Relaxed structures: AuCu5Sn6

Biaxial strain was applied to AuCu5Sn6 in the (10-10) plane. Positive strain is tensile. The atoms and the rest of the lattice relaxed, so that the only stress is the imposed one.

AuCu5Sn6 (P-3m1), relaxed in PBEsol (VASP):
{"group": "P-3m1", "cell": {"a": 4.156, "c": 15.226}, "sites": [["Au", "1a", 0, 0, 0], ["Cu", "1b", 0, 0, 0.5], ["Cu", "2c", 0, 0, 0.1749], ["Cu", "2c", 0, 0, 0.3373], ["Sn", "2d", "1/3", "2/3", 0.0953], ["Sn", "2d", "1/3", "2/3", 0.4188], ["Sn", "2d", "1/3", "2/3", 0.7437]]}

AuCu5Sn6 (P-3m1), -3% biaxial strain in the (10-10) plane, relaxed in PBEsol (VASP):
{"group": "C2/m", "cell": {"a": 7.43, "b": 4.032, "c": 14.77, "beta": 90.08}, "sites": [["Au", "2a", 0, 0, 0], ["Cu", "2c", 0, 0, 0.5], ["Cu", "4i", 0.0017, 0, 0.6629], ["Cu", "4i", 0.0019, 0, 0.8252], ["Sn", "4i", 0.1733, 0.5, 0.2564], ["Sn", "4i", 0.1762, 0.5, 0.5813], ["Sn", "4i", 0.177, 0.5, 0.9045]]}

AuCu5Sn6 (P-3m1), -1.5% biaxial strain in the (10-10) plane, relaxed in PBEsol (VASP):
{"group": "C2/m", "cell": {"a": 7.311, "b": 4.094, "c": 14.998, "beta": 90.03}, "sites": [["Au", "2a", 0, 0, 0], ["Cu", "2c", 0, 0, 0.5], ["Cu", "4i", 0.0007, 0, 0.6629], ["Cu", "4i", 0.0008, 0, 0.8251], ["Sn", "4i", 0.1703, 0.5, 0.2564], ["Sn", "4i", 0.1715, 0.5, 0.5812], ["Sn", "4i", 0.1719, 0.5, 0.9045]]}

AuCu5Sn6 (P-3m1), +1.5% biaxial strain in the (10-10) plane, relaxed in PBEsol (VASP):
{"group": "C2/m", "cell": {"a": 7.085, "b": 4.219, "c": 15.455, "beta": 90.07}, "sites": [["Au", "2a", 0, 0, 0], ["Cu", "2c", 0, 0, 0.5], ["Cu", "4i", 0.001, 0, 0.6628], ["Cu", "4i", 0.001, 0, 0.825], ["Sn", "4i", 0.1611, 0.5, 0.0952], ["Sn", "4i", 0.1615, 0.5, 0.4188], ["Sn", "4i", 0.1631, 0.5, 0.7439]]}

AuCu5Sn6 (P-3m1), +3% biaxial strain in the (10-10) plane, relaxed in PBEsol (VASP) (doubtful):
{"group": "C2/m", "cell": {"a": 6.99, "b": 4.281, "c": 15.684, "beta": 90.14}, "sites": [["Au", "2a", 0, 0, 0], ["Cu", "2c", 0, 0, 0.5], ["Cu", "4i", 0.0015, 0, 0.6627], ["Cu", "4i", 0.0027, 0, 0.8247], ["Sn", "4i", 0.156, 0.5, 0.095], ["Sn", "4i", 0.1576, 0.5, 0.4184], ["Sn", "4i", 0.1608, 0.5, 0.7437]]}

AuCu5Sn6 (P-3m1), +3% biaxial strain in the (10-10) plane, other dimensions held, relaxed in PBEsol (VASP):
{"group": "C2/m", "cell": {"a": 7.199, "b": 4.281, "c": 15.684, "beta": 90.0}, "sites": [["Au", "2a", 0, 0, 0], ["Cu", "2c", 0, 0, 0.5], ["Cu", "4i", 0.0009, 0, 0.6629], ["Cu", "4i", 0.0009, 0, 0.825], ["Sn", "4i", 0.1614, 0.5, 0.0946], ["Sn", "4i", 0.1615, 0.5, 0.4186], ["Sn", "4i", 0.1631, 0.5, 0.7441]]}
